Crystal record: TiPtGe (P-62m)

TiPtGe was modelled from TiPdGe (P-62m) by replacing Pd by Pt.

We optimised the atoms and lattice with plane-wave r2SCAN in our DFT code, keeping the symmetry. We then ran the hybrid HSE06 (our DFT code) and the hybrid HSE12+SOC (our DFT code) on the result. For comparison we relaxed it with PBEsol (our DFT code).

Computing times, on virtual CPUs of a shared AMD EPYC server
Method | k-points | One run
r2SCAN (our DFT code) | 6×6×8 | 49 s on 1 CPU
r2SCAN (VASP) | 6×6×8 | not given
PBEsol (our DFT code) | 6×6×8 | 42 s on 1 CPU
LAK (VASP) | 6×6×8 | not given
r2SCAN-L (VASP) | 6×6×8 | not given
HSE06 (our DFT code) | 6×6×8 | 47 s on 8 CPUs
HSE12+SOC (our DFT code) | 6×6×8 | 3.9 min on 16 CPUs
One run is the wall time to compute the 9-atom cell from scratch, at fixed geometry with those k-points, plus any analysis of its bands, orbitals and charges, which differs between methods.

HSE06 tends to make a metal's bands too wide and its moments too large, so a GGA is often nearer to measurement. HSE12+SOC tends to make a metal's bands too wide and its moments too large, so a GGA is often nearer to measurement. HSE12 is a refit of the screened hybrid HSE06, with more exact exchange. The density of states is a broadened average over interpolated bands, and can be 20% or more from the value at the Fermi level itself.

The crystal is hexagonal (P-62m). Its primitive cell in extended XYZ format, in Å:
9
Lattice="6.5562 0 0 -3.2781 5.6779 0 0 0 3.7867" pbc="T T T"
Ti 2.713 0 0
Ti 1.922 3.329 0
Ti -1.356 2.349 0
Ge 0 0 0
Ge 0 3.785 1.893
Ge 3.278 1.893 1.893
Pt 4.837 0 1.893
Pt 0.86 1.489 1.893
Pt -2.418 4.189 1.893

Property | Method and value
Formation energy (eV/atom) | r2SCAN gives −0.809, PBEsol gives −0.812
Volume per atom (Å³) | r2SCAN gives 15.66, PBEsol gives 15.40
Bulk modulus (GPa) | PBEsol gives 189
Density of states at E_F (states/eV per atom) | r2SCAN gives 0.51, HSE06 gives 0.38, PBEsol gives 0.56, HSE12+SOC gives 0.31
Shear modulus (GPa) | PBEsol gives 60
Debye temperature from elasticity (K) | PBEsol gives 310
Highest phonon at Γ (cm⁻¹) | PBEsol gives 274

It has no band gap in r2SCAN, and the states at the Fermi level are mainly Ti d. It has none in HSE06 or HSE12+SOC either.

A sample of this composition has been made, with a cell that fits Pnma (Ackerbauer, 2009).

At 0 K, PBEsol finds no imaginary vibration in a supercell of 144 atoms.